Relaxed structures: Ag3In

One point defect at a time was put into strained Ag3In: Ag vacancy (site 1 of 2); Ag-on-In antisite; Ag interstitial. The perfect cell has 32 atoms. Its lattice was held, and the atoms relaxed.

Ag3In (Cmmm), under +0.5% of biaxial strain in the (110) plane, relaxed in PBEsol (VASP):
{"group": "Cmmm", "cell": {"a": 5.826, "b": 5.881, "c": 4.159}, "sites": [["Ag", "2b", 0, 0.5, 0], ["Ag", "4f", 0.25, 0.25, 0.5], ["In", "2a", 0, 0, 0]]}

A neutral Ag vacancy (site 1 of 2) in Ag3In (Cmmm), under +0.5% of biaxial strain in the (110) plane, 32-atom cell, relaxed in PBEsol (VASP):
{"group": "C2/m", "cell": {"a": 16.556, "b": 8.317, "c": 11.651, "beta": 134.73}, "sites": [["Ag", "2b", 0, 0.5, 0], ["Ag", "2c", 0, 0, 0.5], ["Ag", "2d", 0, 0.5, 0.5], ["Ag", "4i", 0.0003, 0, 0.2468], ["Ag", "4i", 0.0008, 0.5, 0.7506], ["Ag", "4i", 0.2474, 0, 0.2475], ["Ag", "4i", 0.248, 0, 0.496], ["Ag", "4i", 0.2499, 0, 0.0002], ["Ag", "4i", 0.25, 0, 0.7507], ["Ag", "8j", 0.1251, 0.2512, 0.2502], ["Ag", "8j", 0.1257, 0.2497, 0.7516], ["In", "8j", 0.1216, 0.2445, 0], ["In", "8j", 0.1252, 0.2499, 0.5]]}

A neutral Ag-on-In antisite in Ag3In (Cmmm), under +0.5% of biaxial strain in the (110) plane, 32-atom cell, relaxed in PBEsol (VASP):
{"group": "Immm", "cell": {"a": 8.317, "b": 11.651, "c": 11.763}, "sites": [["Ag", "2a", 0, 0, 0], ["Ag", "4g", 0, 0.2474, 0], ["Ag", "4h", 0, 0.2494, 0.5], ["Ag", "4i", 0, 0, 0.2471], ["Ag", "4j", 0, 0.5, 0.2495], ["Ag", "16o", 0.2491, 0.1242, 0.124], ["Ag", "16o", 0.2499, 0.1252, 0.3748], ["In", "2b", 0, 0.5, 0.5], ["In", "2c", 0, 0, 0.5], ["In", "2d", 0, 0.5, 0], ["In", "8l", 0, 0.2494, 0.2494]]}

A neutral Ag interstitial in Ag3In (Cmmm), under +0.5% of biaxial strain in the (110) plane, 32-atom cell, relaxed in PBEsol (VASP):
{"group": "Immm", "cell": {"a": 8.317, "b": 11.651, "c": 11.763}, "sites": [["Ag", "2a", 0, 0, 0], ["Ag", "2b", 0, 0.5, 0.5], ["Ag", "2c", 0, 0, 0.5], ["Ag", "4f", 0.1523, 0.5, 0], ["Ag", "8l", 0, 0.263, 0.2358], ["Ag", "16o", 0.2208, 0.1428, 0.3546], ["Ag", "16o", 0.2492, 0.3798, 0.381], ["In", "4g", 0, 0.2654, 0], ["In", "4h", 0, 0.2545, 0.5], ["In", "4i", 0, 0, 0.242], ["In", "4j", 0, 0.5, 0.235]]}
